Relaxed structures: In4Al2NP5

In In4Al2NP5, one Al atom in 4 (site 2 of 2) was replaced by Si, Ge or Cd. All runs used one cell of 24 atoms, in which the atoms and the lattice relaxed.

In4Al2NP5 (Pm), relaxed in r2SCAN+rVV10:
{"group": "Pm", "cell": {"a": 6.844, "b": 3.955, "c": 9.691, "beta": 90.33}, "sites": [["Al", "1a", 0.6621, 0, 0.3244], ["Al", "1b", 0.1708, 0.5, 0.3405], ["In", "1a", 0.0309, 0, 0.9982], ["In", "1a", 0.3343, 0, 0.6946], ["In", "1b", 0.4709, 0.5, 0.9875], ["In", "1b", 0.8342, 0.5, 0.6565], ["N", "1a", 0.3336, 0, 0.9199], ["P", "1a", 0.0043, 0, 0.2635], ["P", "1a", 0.6555, 0, 0.567], ["P", "1b", 0.1781, 0.5, 0.583], ["P", "1b", 0.4934, 0.5, 0.2501], ["P", "1b", 0.8318, 0.5, 0.9148]]}

In4Al2NP5 (Pm), relaxed in HSE06:
{"group": "Pm", "cell": {"a": 6.857, "b": 3.96, "c": 9.712, "beta": 90.26}, "sites": [["Al", "1a", 0.6621, 0, 0.3251], ["Al", "1b", 0.1707, 0.5, 0.3405], ["In", "1a", 0.0309, 0, 0.9979], ["In", "1a", 0.334, 0, 0.6945], ["In", "1b", 0.4713, 0.5, 0.9877], ["In", "1b", 0.8345, 0.5, 0.6563], ["N", "1a", 0.333, 0, 0.9194], ["P", "1a", 0.0042, 0, 0.2631], ["P", "1a", 0.6556, 0, 0.5677], ["P", "1b", 0.1781, 0.5, 0.583], ["P", "1b", 0.4935, 0.5, 0.2501], ["P", "1b", 0.8321, 0.5, 0.9145]]}

Si substituting for Al (site 2 of 2) in In4Al2NP5 (Pm), 1 in 4, relaxed in r2SCAN:
24
Lattice="0 -7.941 0 6.8625 3.9705 -0.0021 -0.0031 -3.9705 9.6949" pbc="T T T"
In 6.639 -3.951 0.036
In 6.639 -0.019 0.036
In 3.701 -1.985 0.176
In 3.684 1.985 0.176
P 1.173 -5.956 0.787
N 4.587 -3.979 0.809
P 1.156 -1.985 0.754
N 4.587 0.009 0.809
In 4.56 -3.978 2.987
In 4.56 0.007 2.987
In 1.124 -5.956 3.286
In 1.144 -1.985 3.279
P 5.64 -1.985 4.046
P 5.662 -5.956 4.147
P 2.337 -7.936 4.171
P 2.337 -3.976 4.171
Si 5.686 -5.956 6.41
Al 5.645 -1.985 6.374
Al 2.319 -7.967 6.509
Al 2.319 -3.945 6.509
P 6.793 -4.012 7.12
P 6.793 0.041 7.12
P 3.509 -5.956 7.241
P 3.451 -1.985 7.285

Si substituting for Al (site 2 of 2) in In4Al2NP5 (Pm), 1 in 4, relaxed in PBEsol:
24
Lattice="0 -7.9131 0 6.8401 3.9566 -0.0019 -0.0027 -3.9566 9.6496" pbc="T T T"
In 6.62 -3.938 0.034
In 6.62 -0.019 0.034
In 3.688 -1.978 0.174
In 3.67 1.978 0.174
P 1.154 -1.978 0.748
P 1.17 -5.935 0.781
N 4.571 -3.966 0.8
N 4.571 0.009 0.8
In 4.548 -3.966 2.971
In 4.548 0.009 2.971
In 1.119 -5.935 3.272
In 1.14 -1.978 3.265
P 5.618 -1.978 4.021
P 2.333 -7.907 4.149
P 5.641 -5.935 4.124
P 2.333 -3.963 4.149
Al 5.629 -1.978 6.348
Si 5.668 -5.935 6.386
Al 2.309 -7.935 6.485
Al 2.309 -3.935 6.485
P 6.772 -3.997 7.088
P 6.772 0.04 7.088
P 3.497 -5.935 7.215
P 3.438 -1.978 7.258

Si substituting for Al (site 2 of 2) in In4Al2NP5 (Pm), 1 in 4, relaxed in r2SCAN+rVV10:
24
Lattice="0 -7.9168 0 6.8412 3.9584 -0.0035 -0.0051 -3.9584 9.6646" pbc="T T T"
In 6.619 -3.938 0.033
In 6.619 -0.02 0.033
In 3.692 -1.979 0.176
In 3.675 1.979 0.177
P 1.155 -1.979 0.748
P 1.172 -5.938 0.782
N 4.572 -3.966 0.803
N 4.572 0.008 0.803
In 4.544 -3.968 2.974
In 4.544 0.009 2.974
In 1.118 -5.938 3.275
In 1.141 -1.979 3.266
P 5.618 -1.979 4.03
P 5.643 -5.938 4.132
P 2.33 -7.911 4.16
P 2.33 -3.964 4.16
Si 5.667 -5.938 6.39
Al 5.626 -1.979 6.353
Al 2.31 -7.942 6.493
Al 2.31 -3.933 6.493
P 6.77 -3.999 7.096
P 6.77 0.041 7.096
P 3.496 -5.938 7.222
P 3.438 -1.979 7.267

Si substituting for Al (site 2 of 2) in In4Al2NP5 (Pm), 1 in 4, relaxed in HSE06:
24
Lattice="0 -7.9289 0 6.858 3.9644 -0.003 -0.0043 -3.9644 9.6786" pbc="T T T"
In 6.629 -3.941 0.04
In 6.629 -0.023 0.04
In 3.695 -1.982 0.184
In 3.68 1.982 0.186
P 1.145 -1.982 0.748
P 1.169 -5.947 0.786
N 4.584 -3.974 0.811
N 4.584 0.01 0.811
In 4.56 -3.969 2.979
In 4.56 0.005 2.979
In 1.127 -5.947 3.283
In 1.143 -1.982 3.27
P 5.641 -1.982 4.035
P 5.66 -5.947 4.135
P 2.339 -7.927 4.156
P 2.339 -3.967 4.156
Si 5.677 -5.947 6.399
Al 5.642 -1.982 6.36
Al 2.318 -7.958 6.492
Al 2.318 -3.936 6.492
P 6.787 -4.015 7.107
P 6.787 0.05 7.107
P 3.506 -5.947 7.228
P 3.451 -1.982 7.279

Ge substituting for Al (site 2 of 2) in In4Al2NP5 (Pm), 1 in 4, relaxed in r2SCAN:
24
Lattice="0 -7.9679 0 6.8772 3.984 -0.0082 -0.0117 -3.984 9.7234" pbc="T T T"
In 6.661 -3.978 0.042
In 6.661 -0.006 0.042
In 3.691 -1.992 0.162
In 3.682 1.992 0.158
P 1.168 -5.976 0.793
N 4.593 -3.986 0.792
P 1.164 -1.992 0.789
N 4.593 0.002 0.792
In 4.561 -3.98 2.974
In 4.561 -0.004 2.974
In 1.122 -5.976 3.3
In 1.155 -1.992 3.307
P 5.646 -1.992 4.049
P 5.663 -5.976 4.07
P 2.343 -7.957 4.188
P 2.343 -3.995 4.188
Ge 5.699 -5.976 6.421
Al 5.655 -1.992 6.387
Al 2.318 -7.985 6.532
Al 2.318 -3.966 6.532
P 6.837 -3.958 7.163
P 6.837 -0.026 7.163
P 3.452 -5.976 7.285
P 3.452 -1.992 7.294

Ge substituting for Al (site 2 of 2) in In4Al2NP5 (Pm), 1 in 4, relaxed in PBEsol:
24
Lattice="0 -7.9391 0 6.8544 3.9696 -0.0076 -0.0108 -3.9696 9.6837" pbc="T T T"
In 6.64 -3.964 0.042
In 6.64 -0.005 0.042
In 3.679 -1.985 0.162
In 3.671 1.985 0.159
P 1.167 -5.954 0.788
N 4.576 -3.972 0.784
P 1.163 -1.985 0.782
N 4.576 0.002 0.784
In 4.549 -3.967 2.959
In 4.549 -0.002 2.959
In 1.118 -5.954 3.286
In 1.154 -1.985 3.295
P 5.645 -5.954 4.046
P 5.625 -1.985 4.028
P 2.341 -7.927 4.169
P 2.341 -3.982 4.169
Ge 5.679 -5.954 6.396
Al 5.634 -1.985 6.363
Al 2.309 -7.956 6.511
Al 2.309 -3.953 6.511
P 6.812 -3.945 7.137
P 6.812 -0.025 7.137
P 3.439 -5.954 7.264
P 3.438 -1.985 7.273

Ge substituting for Al (site 2 of 2) in In4Al2NP5 (Pm), 1 in 4, relaxed in r2SCAN+rVV10:
24
Lattice="0 -7.9421 0 6.8557 3.971 -0.0096 -0.0136 -3.971 9.6939" pbc="T T T"
In 6.64 -3.965 0.039
In 6.64 -0.006 0.039
In 3.682 -1.986 0.163
In 3.674 1.986 0.159
P 1.168 -5.957 0.787
N 4.577 -3.973 0.786
P 1.163 -1.986 0.783
N 4.577 0.002 0.786
In 4.545 -3.969 2.961
In 4.545 -0.002 2.961
In 1.117 -5.957 3.288
In 1.152 -1.986 3.296
P 5.625 -1.986 4.033
P 5.645 -5.957 4.056
P 2.337 -7.931 4.177
P 2.337 -3.983 4.177
Ge 5.679 -5.957 6.4
Al 5.633 -1.986 6.366
Al 2.309 -7.959 6.517
Al 2.309 -3.954 6.517
P 6.812 -3.946 7.14
P 6.812 -0.025 7.14
P 3.44 -5.957 7.266
P 3.438 -1.986 7.276

Ge substituting for Al (site 2 of 2) in In4Al2NP5 (Pm), 1 in 4, relaxed in HSE06:
24
Lattice="0 -7.9611 0 6.8689 3.9805 -0.0054 -0.0077 -3.9805 9.7121" pbc="T T T"
In 6.65 -3.971 0.052
In 6.65 -0.009 0.052
In 3.696 -1.99 0.176
In 3.687 1.99 0.177
P 1.169 -5.971 0.789
N 4.591 -3.984 0.8
P 1.162 -1.99 0.778
N 4.591 0.003 0.8
In 4.559 -3.973 2.972
In 4.559 -0.008 2.972
In 1.125 -5.971 3.293
In 1.154 -1.99 3.293
P 5.645 -1.99 4.047
P 5.657 -5.971 4.066
P 2.341 -7.954 4.175
P 2.341 -3.988 4.175
Ge 5.685 -5.971 6.409
Al 5.647 -1.99 6.382
Al 2.319 -7.987 6.518
Al 2.319 -3.955 6.518
P 6.824 -3.97 7.157
P 6.824 -0.011 7.157
P 3.449 -5.971 7.276
P 3.451 -1.99 7.299

Cd substituting for Al (site 2 of 2) in In4Al2NP5 (Pm), 1 in 4, relaxed in r2SCAN:
24
Lattice="0 -7.9329 0 6.8988 3.9664 0.0192 0.0274 -3.9664 9.8175" pbc="T T T"
In 6.701 -3.989 0.037
In 6.701 0.022 0.037
In 3.648 -1.983 0.097
In 3.653 1.983 0.111
N 4.601 -3.952 0.771
N 4.601 -0.015 0.771
P 1.163 -5.95 0.851
P 1.187 -1.983 0.896
In 4.584 -3.945 2.956
In 4.584 -0.022 2.956
In 1.142 -5.95 3.368
In 1.153 -1.983 3.394
P 5.637 -5.95 3.974
P 5.666 -1.983 4.126
P 2.382 -7.928 4.28
P 2.382 -3.972 4.28
Cd 5.766 -5.95 6.477
Al 5.75 -1.983 6.512
Al 2.35 -7.912 6.665
Al 2.35 -3.987 6.665
P 0.049 -7.839 7.292
P 0.049 -4.06 7.292
P 3.424 -5.95 7.411
P 3.511 -1.983 7.366

Cd substituting for Al (site 2 of 2) in In4Al2NP5 (Pm), 1 in 4, relaxed in PBEsol:
24
Lattice="0 -7.8925 0 6.8731 3.9462 0.0224 0.0319 -3.9462 9.7802" pbc="T T T"
In 6.674 -3.969 0.038
In 6.674 0.023 0.038
In 3.634 -1.973 0.102
In 3.641 1.973 0.115
P 1.159 -5.919 0.846
N 4.582 -3.933 0.767
N 4.582 -0.013 0.767
P 1.182 -1.973 0.893
In 4.571 -3.927 2.941
In 4.571 -0.02 2.941
In 1.137 -5.919 3.353
In 1.148 -1.973 3.383
P 5.615 -5.919 3.979
P 5.643 -1.973 4.11
P 2.382 -7.886 4.263
P 2.382 -3.953 4.263
Cd 5.746 -5.919 6.46
Al 5.731 -1.973 6.491
Al 2.344 -7.873 6.645
Al 2.344 -3.966 6.645
P 0.047 -7.81 7.26
P 0.047 -4.029 7.26
P 3.502 -1.973 7.345
P 3.426 -5.919 7.385

Cd substituting for Al (site 2 of 2) in In4Al2NP5 (Pm), 1 in 4, relaxed in r2SCAN+rVV10:
24
Lattice="0 -7.9064 0 6.8746 3.9532 0.0185 0.0264 -3.9532 9.791" pbc="T T T"
In 6.678 -3.976 0.035
In 6.678 0.023 0.035
In 3.638 -1.977 0.098
In 3.643 1.977 0.113
P 1.161 -5.93 0.848
N 4.584 -3.939 0.765
N 4.584 -0.015 0.765
P 1.185 -1.977 0.894
In 4.564 -3.93 2.943
In 4.564 -0.023 2.943
In 1.136 -5.93 3.358
In 1.146 -1.977 3.387
P 5.611 -5.93 3.962
P 5.642 -1.977 4.113
P 2.374 -7.901 4.272
P 2.374 -3.959 4.272
Cd 5.747 -5.93 6.456
Al 5.729 -1.977 6.494
Al 2.343 -7.887 6.651
Al 2.343 -3.973 6.651
P 0.047 -7.815 7.271
P 0.047 -4.045 7.271
P 3.416 -5.93 7.393
P 3.499 -1.977 7.351

Cd substituting for Al (site 2 of 2) in In4Al2NP5 (Pm), 1 in 4, relaxed in HSE06:
24
Lattice="0 -7.9352 0 6.8666 3.9676 0.0018 0.0025 -3.9676 9.8284" pbc="T T T"
In 6.671 -3.991 0.024
In 6.671 0.024 0.024
In 3.622 -1.984 0.092
In 3.632 1.984 0.101
P 1.152 -5.951 0.85
N 4.578 -3.955 0.762
N 4.578 -0.013 0.762
P 1.176 -1.984 0.894
In 4.562 -3.95 2.936
In 4.562 -0.018 2.936
In 1.133 -5.951 3.364
In 1.14 -1.984 3.385
P 5.599 -5.951 3.976
P 5.627 -1.984 4.114
P 2.364 -7.931 4.276
P 2.364 -3.972 4.276
Cd 5.718 -5.951 6.475
Al 5.711 -1.984 6.507
Al 2.321 -7.915 6.663
Al 2.321 -3.988 6.663
P 0.027 -7.842 7.307
P 0.027 -4.061 7.307
P 3.388 -5.951 7.417
P 3.477 -1.984 7.369
